Relaxed structures: PtPdNi2Si4

Biaxial strain was applied to PtPdNi2Si4 in the (010) plane. Positive strain is tensile. Indices refer to the conventional cell of the ordered crystal (Pm). The atoms and the rest of the lattice relaxed, so that the only stress is the imposed one.

PtPdNi2Si4 (Pm), relaxed in LDA (GPAW):
{"group": "Pm", "cell": {"a": 5.284, "b": 3.423, "c": 5.779, "beta": 90.4}, "sites": [["Ni", "1a", 0.5076, 0, 0.3101], ["Ni", "1b", 0.4929, 0.5, 0.6899], ["Pd", "1a", 0.0038, 0, 0.1956], ["Pt", "1b", 0.997, 0.5, 0.8043], ["Si", "1a", 0.203, 0, 0.5802], ["Si", "1a", 0.6612, 0, 0.9171], ["Si", "1b", 0.3396, 0.5, 0.0846], ["Si", "1b", 0.795, 0.5, 0.4181]]}

PtPdNi2Si4 (Pm), -2% biaxial strain in the (010) plane, relaxed in LDA (GPAW):
{"group": "Pm", "cell": {"a": 5.179, "b": 3.513, "c": 5.664, "beta": 90.4}, "sites": [["Ni", "1a", 0.5093, 0, 0.3108], ["Ni", "1b", 0.4916, 0.5, 0.6897], ["Pd", "1a", 0.0057, 0, 0.1939], ["Pt", "1b", 0.9952, 0.5, 0.8051], ["Si", "1a", 0.2021, 0, 0.5864], ["Si", "1a", 0.6584, 0, 0.9108], ["Si", "1b", 0.3418, 0.5, 0.092], ["Si", "1b", 0.7958, 0.5, 0.4112]]}

PtPdNi2Si4 (Pm), -1% biaxial strain in the (010) plane, relaxed in LDA (GPAW):
{"group": "Pm", "cell": {"a": 5.232, "b": 3.469, "c": 5.721, "beta": 90.4}, "sites": [["Ni", "1a", 0.5084, 0, 0.3106], ["Ni", "1b", 0.4923, 0.5, 0.6898], ["Pd", "1a", 0.0048, 0, 0.1947], ["Pt", "1b", 0.9961, 0.5, 0.8047], ["Si", "1a", 0.2025, 0, 0.5832], ["Si", "1a", 0.6597, 0, 0.9141], ["Si", "1b", 0.3408, 0.5, 0.0882], ["Si", "1b", 0.7953, 0.5, 0.4147]]}

PtPdNi2Si4 (Pm), +1% biaxial strain in the (010) plane, relaxed in LDA (GPAW):
{"group": "Pm", "cell": {"a": 5.337, "b": 3.379, "c": 5.837, "beta": 90.4}, "sites": [["Ni", "1a", 0.5068, 0, 0.3096], ["Ni", "1b", 0.4934, 0.5, 0.6903], ["Pd", "1a", 0.003, 0, 0.1964], ["Pt", "1b", 0.9977, 0.5, 0.8038], ["Si", "1a", 0.2035, 0, 0.5773], ["Si", "1a", 0.6624, 0, 0.9198], ["Si", "1b", 0.3386, 0.5, 0.0814], ["Si", "1b", 0.7944, 0.5, 0.4213]]}

PtPdNi2Si4 (Pm), +2% biaxial strain in the (010) plane, relaxed in LDA (GPAW):
{"group": "Pm", "cell": {"a": 5.39, "b": 3.336, "c": 5.895, "beta": 90.4}, "sites": [["Ni", "1a", 0.5062, 0, 0.3092], ["Ni", "1b", 0.4938, 0.5, 0.6906], ["Pd", "1a", 0.0023, 0, 0.1972], ["Pt", "1b", 0.9984, 0.5, 0.8033], ["Si", "1a", 0.2041, 0, 0.5746], ["Si", "1a", 0.6634, 0, 0.9223], ["Si", "1b", 0.3379, 0.5, 0.0784], ["Si", "1b", 0.7938, 0.5, 0.4244]]}

PtPdNi2Si4 (Pm), +2% biaxial strain in the (010) plane, other dimensions held, relaxed in LDA (GPAW):
{"group": "Pm", "cell": {"a": 5.39, "b": 3.423, "c": 5.895, "beta": 90.4}, "sites": [["Ni", "1a", 0.5051, 0, 0.3079], ["Ni", "1b", 0.4951, 0.5, 0.6922], ["Pd", "1a", 0.0013, 0, 0.1974], ["Pt", "1b", 0.9996, 0.5, 0.8025], ["Si", "1a", 0.2046, 0, 0.5781], ["Si", "1a", 0.6647, 0, 0.9197], ["Si", "1b", 0.3368, 0.5, 0.0811], ["Si", "1b", 0.7928, 0.5, 0.4211]]}
